Computed properties of IrNi4 (Immm)

IrNi4 was modelled from RuNi4 (Immm) by replacing Ru by Ir.

r2SCAN: meta-GGA DFT (VASP), gave the structure
PBEsol: plane-wave DFT (VASP), relaxed for itself
PET-OMat-S: machine-learned potential, relaxed for itself
vdW-DF2: plane-wave DFT (VASP), relaxed for itself

Computing times, on virtual CPUs of a shared Intel Xeon server
Method | k-points | One run
r2SCAN (VASP) | 15×15×15 | not given
PBEsol (VASP) | 15×15×15 | not given
vdW-DF2 (VASP) | 15×15×15 | not given
PET-OMat-S | n/a | under 1 s on 1 CPU
PBEsol+DMFT (w2dynamics) | 14×14×14 | 17 min on 8 CPUs
One run is the wall time to compute the 5-atom cell from scratch, at fixed geometry with those k-points, plus any analysis of its bands, orbitals and charges, which differs between methods. DMFT's k-points and times are for primitive cells, which can have fewer atoms, and one run covers its bands and all the iterations of its loop.

r2SCAN tends to overstate a metal's moments. vdW-DF2 is the second nonlocal van der Waals functional, made for molecules. The density of states is a broadened average over interpolated bands, and can be 20% or more from the value at the Fermi level itself. Bulk IrNi4 was computed with parallel spins. At its relaxed geometry under PBEsol, the lower of two antiparallel starts ends within 15 meV per magnetic atom, so the true order is left open. That test may not hold for r2SCAN, which finds much larger moments.

The crystal is orthorhombic (Immm). Its primitive cell in POSCAR format:
IrNi4
1.0
-2.5537 0 0
0 3.5629 0
1.2768 -1.7815 -6.3007
Ni Ir
4 1
Direct
0.797 0.797 0.594
0.203 0.203 0.406
0.6045 0.6045 0.209
0.3955 0.3955 0.791
0 0 0

Formation energy (eV/atom): r2SCAN gives 0.033, PBEsol gives 0.034, PET-OMat-S gives 0.029
Spin moment per atom (μB): r2SCAN gives 0.70, PBEsol gives 0.33, vdW-DF2 gives 0.47
Volume per atom (Å³): r2SCAN gives 11.47, PBEsol gives 11.21, PET-OMat-S gives 11.63
Bulk modulus (GPa): PET-OMat-S gives 217
Density of states at E_F (states/eV per atom): r2SCAN gives 1.28, PBEsol gives 1.73, vdW-DF2 gives 1.87

It has no band gap in r2SCAN, and the states at the Fermi level are mainly Ni d. Dynamical mean-field theory (PBEsol+DMFT in w2dynamics; U = 8.5 eV and J = 0.93 eV on Ni d) describes the paramagnet at 600 K. Such results depend on U and J. The paramagnet is a Fermi liquid. It has a mass enhancement of 1.8 and no large unscreened d moment.

At 0 K, PET-OMat-S finds no imaginary vibration in a supercell of 80 atoms. In r2SCAN it is unstable against its elements.